Mn4AuAl5 (P4/mmm)

This crystal was built from Mn4CuAl5 (P4/mmm) by replacing Cu by Au.

We optimised the atoms and lattice with plane-wave PBEsol in VASP, keeping the symmetry. For comparison we relaxed it with the machine-learned potential PET-OMat-S.

Computing times, on virtual CPUs of a shared AMD EPYC server
Method | k-points | One run
PBEsol (VASP) | 12×12×2 | not given
TASK (VASP) | 12×12×2 | not given
r2SCAN (VASP) | 12×12×2 | not given
PET-OMat-S | n/a | under 1 s on 1 CPU
PBEsol+DMFT (w2dynamics) | 12×12×2 | 15 min on 8 CPUs
One run is the wall time to compute the 10-atom cell from scratch, at fixed geometry with those k-points, plus any analysis of its bands, orbitals and charges, which differs between methods. DMFT's k-points and times are for primitive cells, which can have fewer atoms, and one run covers its bands and all the iterations of its loop.

A machine-learned potential finds that this structure, once disturbed, distorts and gains at least 6 meV per atom. The formation energy's elemental references include antiferromagnetic fcc Mn. The anisotropy is the energy with the spins across an axis, as a mean over such directions, less that with them along it. Here that axis is the crystal's main axis of symmetry. It is the spin-orbit part alone, with no dipolar or shape energy, for a perfectly ordered crystal at 0 K, from the magnetic force theorem on a finer k-mesh than the one listed (in the first method, 23×23×4). In tests on 17 metals, PBEsol gave the measured sign for 16, but came within a factor of two for only 10. The spins were started parallel, and another order may lie lower.

The crystal is tetragonal (P4/mmm). Its primitive cell in extended XYZ format, in Å:
10
Lattice="2.7666 0 0 0 2.7666 0 0 0 17.4199" pbc="T T T"
Al 1.383 1.383 8.71
Al 1.383 1.383 2.057
Al 1.383 1.383 15.363
Al 1.383 1.383 5.374
Al 1.383 1.383 12.046
Mn 0 0 3.693
Mn 0 0 13.727
Mn 0 0 7.035
Mn 0 0 10.385
Au 0 0 0

Property | PBEsol | PET-OMat-S
Formation energy (eV/atom) | −0.262 | −0.300
Spin moment per atom (μB) | 0.86 | n/a
Volume per atom (Å³) | 13.33 | 13.88
Magnetocrystalline anisotropy (positive for an easy axis), in meV/atom | 0.103 | n/a

It has no band gap in PBEsol, and the states at the Fermi level are mainly Mn d. TASK in the program VASP disagrees on the spin moment per atom, giving 1.25 μB. r2SCAN in the program VASP disagrees on the spin moment per atom, giving 1.09 μB. Dynamical mean-field theory (PBEsol+DMFT in w2dynamics; U = 6 eV and J = 0.76 eV on Mn d) describes the paramagnet at 600 K. Such results depend on U and J. The paramagnet is a bad metal, in which d electrons of Mn scatter too strongly to form quasiparticles, so it has no mass enhancement. It has unscreened d moments of up to 2.2 μB.

At 0 K, PET-OMat-S finds it unstable, with imaginary vibration in a supercell of 40 atoms (down to 39i cm⁻¹).